Relaxed structures: Sn2PbGeSe8

Shear strain was applied to Sn2PbGeSe8 between [100] and [010]. The strain is the decrease of the right angle between them, in hundredths of a radian. Indices refer to the conventional cell of the ordered crystal (P2/m). Only the atoms relaxed in the strained cells.

Sn2PbGeSe8 (P2/m), +1.5% shear strain between [100] and [010], relaxed in rVV10:
{"group": "P-1", "cell": {"a": 4.013, "b": 7.104, "c": 10.909, "alpha": 84.37, "beta": 89.92, "gamma": 89.14}, "sites": [["Ge", "1a", 0, 0, 0], ["Pb", "1b", 0, 0, 0.5], ["Se", "2i", 0.0009, 0.3388, 0.8559], ["Se", "2i", 0.0023, 0.3577, 0.3452], ["Se", "2i", 0.4986, 0.1667, 0.6562], ["Se", "2i", 0.4999, 0.8526, 0.859], ["Sn", "1e", 0.5, 0.5, 0], ["Sn", "1h", 0.5, 0.5, 0.5]]}

Sn2PbGeSe8 (P2/m), +3% shear strain between [100] and [010], relaxed in rVV10:
{"group": "P-1", "cell": {"a": 4.014, "b": 7.105, "c": 10.909, "alpha": 84.37, "beta": 89.83, "gamma": 88.28}, "sites": [["Ge", "1a", 0, 0, 0], ["Pb", "1b", 0, 0, 0.5], ["Se", "2i", 0.0018, 0.3388, 0.8559], ["Se", "2i", 0.0046, 0.3577, 0.3452], ["Se", "2i", 0.4971, 0.1668, 0.6562], ["Se", "2i", 0.4999, 0.8526, 0.859], ["Sn", "1e", 0.5, 0.5, 0], ["Sn", "1h", 0.5, 0.5, 0.5]]}

Sn2PbGeSe8 (P2/m), +4.5% shear strain between [100] and [010], relaxed in rVV10:
{"group": "P-1", "cell": {"a": 4.014, "b": 7.106, "c": 10.909, "alpha": 84.37, "beta": 89.75, "gamma": 87.42}, "sites": [["Ge", "1a", 0, 0, 0], ["Pb", "1b", 0, 0, 0.5], ["Se", "2i", 0.0028, 0.3387, 0.856], ["Se", "2i", 0.0069, 0.3577, 0.3452], ["Se", "2i", 0.4956, 0.1669, 0.6562], ["Se", "2i", 0.4999, 0.1474, 0.141], ["Sn", "1e", 0.5, 0.5, 0], ["Sn", "1h", 0.5, 0.5, 0.5]]}
